Trigonal W2RuPt2Si4 from first principles

W2RuPt2Si4 was built from W2RuNi2Si4 (P3m1; itself made from NiSi2 by substitution) by replacing Ni by Pt.

We optimised the atoms and lattice with plane-wave r2SCAN in our DFT code, keeping the symmetry. For comparison we relaxed it with PBEsol (our DFT code) and LDA (VASP).

Computing times, on virtual CPUs of a shared AMD EPYC server
Method | k-points | One run
r2SCAN (our DFT code) | 10×10×3 | 60 s on 1 CPU
PBEsol (our DFT code) | 10×10×3 | 40 s on 1 CPU
LDA (VASP) | 10×10×3 | not given
r2SCAN+rVV10 (our DFT code) | 10×10×3 | 39 s on 1 CPU
OFR2 (VASP) | 10×10×3 | not given
HSE06 (our DFT code) | 10×10×3 | 76 s on 6 CPUs
One run is the wall time to compute the 9-atom cell from scratch, at fixed geometry with those k-points, plus any analysis of its bands, orbitals and charges, which differs between methods.

The density of states is a broadened average over interpolated bands, and can be 20% or more from the value at the Fermi level itself.

The crystal is trigonal (P3m1). Its primitive cell in POSCAR format:
W2RuPt2Si4
1.0
3.9917 0 0
-1.9958 3.4569 0
0 0 10.7316
Si Pt Ru W
4 2 1 2
Direct
0.6667 0.3333 0.919
0 0 0.7749
0.3333 0.6667 0.557
0 0 0.2375
0.6667 0.3333 0.6883
0.3333 0.6667 0.3128
0 0 0.0014
0.6667 0.3333 0.4325
0.3333 0.6667 0.0767

At 0 K, PBEsol finds no imaginary vibration at the zone centre.

Formation energy (eV/atom): r2SCAN gives −0.160, PBEsol gives −0.177, LDA gives −0.179
Volume per atom (Å³): r2SCAN gives 16.45, PBEsol gives 16.27, LDA gives 16.05
Bulk modulus (GPa): r2SCAN gives 197, PBEsol gives 202
Density of states at E_F (states/eV per atom): r2SCAN gives 0.38, PBEsol gives 0.43, LDA gives 0.42
Shear modulus (GPa): r2SCAN gives 39, PBEsol gives 51
Debye temperature from elasticity (K): r2SCAN gives 250, PBEsol gives 286
Highest phonon at Γ (cm⁻¹): PBEsol gives 354

It has no band gap in r2SCAN, and the states at the Fermi level are mainly W d. It has none in HSE06 either. The machine-learned potential SevenNet-0 has no result, as it relaxes the crystal to another structure.